Computed properties of Cs2Mg2Au2Se3S (Cm)

This crystal was derived from CsMgAuTe2 (Cmme) by replacing Te by S, then replacing 75% of the S by Se in an ordered pattern.

Our DFT code relaxed the cell in r2SCAN, with our DFT code's soft PAW datasets, plane waves to 500 eV, Gaussian smearing of 0.02 eV. That geometry also served for the hybrid HSE06 (VASP). A copy was also relaxed with PBEsol (our DFT code).

Computing times, on virtual CPUs of a shared AMD EPYC server
Method | k-points | One run
r2SCAN (our DFT code) | 5×5×5 | 2.8 min on 1 CPU
PBEsol (our DFT code) | 5×5×5 | 2.1 min on 1 CPU
TASK (VASP) | 5×5×5 | not given
HSE06 (VASP) | 3×3×3 | not given
PBE0 (our DFT code) | 3×3×3 | 88 s on 2 CPUs
One run is the wall time to compute the 10-atom cell from scratch, at fixed geometry with those k-points, plus any analysis of its bands, orbitals and charges, which differs between methods.

The formation energy's elemental references include the S8 molecule.

Property | r2SCAN | HSE06 | PBEsol
Band gap (eV) | 2.62 | 3.12 | 2.03
Formation energy (eV/atom) | −1.170 | n/a | −0.980
Volume per atom (Å³) | 29.55 | n/a | 28.20
Mean static permittivity | 8.9 | n/a | 10.3
Bulk modulus (GPa) | n/a | n/a | 22
Harmonic-mean electron mass (m_e) | 0.430 | n/a | 0.380

In r2SCAN the gap is direct; the valence edge is mainly Au d and Au s; the conduction edge is mainly Cs d and Au p.

At 0 K, r2SCAN finds no imaginary vibration at the zone centre.

{"space_group": "Cm (No. 8)", "abc_angstrom": [14.514, 6.546, 6.221], "angles": [90, 90.23, 90], "sites": [["Mg", "4b", 0.0016, 0.2528, 0.9935], ["Se", "2a", 0.1096, 0, 0.1992], ["Se", "2a", 0.8912, 0, 0.7946], ["Se", "2a", 0.3948, 0, 0.2076], ["S", "2a", 0.6023, 0, 0.8052], ["Cs", "2a", 0.2495, 0, 0.7186], ["Cs", "2a", 0.7472, 0, 0.2787], ["Au", "2a", 0.0005, 0, 0.4972], ["Au", "2a", 0.5018, 0, 0.5119]]}